Relaxed structures: InGaS2

One point defect at a time was put into strained InGaS2: In vacancy; Ga-on-In antisite. The perfect cell has 32 atoms. Its lattice was held, and the atoms relaxed.

A neutral In vacancy in InGaS2 (P63mc), under +1.5% of biaxial strain in the (0001) plane, 32-atom cell, spin-polarized, relaxed in PBE+D3(BJ) (GPAW):
31
Lattice="-3.7769 -6.5418 0 7.5538 0 0 0 0 15.7164" pbc="T T T"
Ga 1.957 -1.132 1.369
S 1.894 -5.456 1.544
S 3.937 -2.275 1.538
S -1.843 -5.386 1.562
S -0.035 -2.255 1.562
Ga 0.094 -4.417 2.737
Ga 3.738 -4.442 2.712
Ga 5.715 -1.018 2.712
In -0.096 -4.307 5.383
In 3.777 -4.294 5.382
In 5.606 -1.126 5.382
S 3.32 -1.918 5.732
S -1.956 -5.534 6.414
S 0.036 -2.083 6.414
S 1.842 -5.426 6.497
S 0.008 -4.367 9.445
S 1.914 -1.107 9.402
S 3.801 -4.362 9.45
S 5.677 -1.113 9.45
Ga -1.87 -5.486 10.434
Ga 1.902 -5.461 10.432
Ga 0.038 -2.181 10.434
Ga 3.776 -2.182 10.459
In 1.912 -5.467 13.047
In -1.864 -5.454 13.082
In 0.013 -2.203 13.082
In 3.818 -2.206 13.101
S 0.033 -4.382 14.318
S 3.792 -4.39 14.324
S 5.697 -1.091 14.324
S 1.916 -1.107 14.405

A neutral Ga-on-In antisite in InGaS2 (P63mc), under +1.5% of biaxial strain in the (0001) plane, 32-atom cell, relaxed in PBE+D3(BJ) (GPAW):
{"group": "P3m1", "cell": {"a": 7.554, "c": 15.716}, "sites": [["Ga", "1a", 0, 0, 0.1724], ["Ga", "1a", 0, 0, 0.3316], ["Ga", "1c", "2/3", "1/3", 0.6623], ["Ga", "3d", 0.1666, 0.3332, 0.6628], ["Ga", "3d", 0.501, 0.002, 0.1632], ["In", "1c", "2/3", "1/3", 0.8295], ["In", "3d", 0.1666, 0.3331, 0.8297], ["In", "3d", 0.5023, 0.0046, 0.3294], ["S", "1a", 0, 0, 0.598], ["S", "1a", 0, 0, 0.9088], ["S", "1c", "2/3", "1/3", 0.0969], ["S", "1c", "2/3", "1/3", 0.4114], ["S", "3d", 0, 0.5, 0.9086], ["S", "3d", 0.0006, 0.5003, 0.5978], ["S", "3d", 0.1592, 0.3184, 0.4028], ["S", "3d", 0.1645, 0.329, 0.1021]]}
